Relaxed structures: Ni

Biaxial strain was applied to pure Ni in the (0001) plane. Positive strain is tensile. The atoms and the rest of the lattice relaxed, so that the only stress is the imposed one.

Ni (P63/mmc), -1.5% biaxial strain in the (0001) plane, spin-polarized, relaxed in PBEsol (VASP):
{"group": "P6_3/mmc", "cell": {"a": 2.41, "c": 4.057}, "sites": [["Ni", "2c", "1/3", "2/3", 0.25]]}

Ni (P63/mmc), +1.5% biaxial strain in the (0001) plane, spin-polarized, relaxed in PBEsol (VASP):
{"group": "P6_3/mmc", "cell": {"a": 2.483, "c": 3.968}, "sites": [["Ni", "2c", "1/3", "2/3", 0.25]]}

Ni (P63/mmc), +3% biaxial strain in the (0001) plane, spin-polarized, relaxed in PBEsol (VASP):
{"group": "P6_3/mmc", "cell": {"a": 2.52, "c": 3.922}, "sites": [["Ni", "2c", "1/3", "2/3", 0.25]]}

Ni (P63/mmc), +3% biaxial strain in the (0001) plane, other dimensions held, spin-polarized, relaxed in PBEsol (VASP):
{"group": "P6_3/mmc", "cell": {"a": 2.52, "c": 4.014}, "sites": [["Ni", "2c", "1/3", "2/3", 0.25]]}
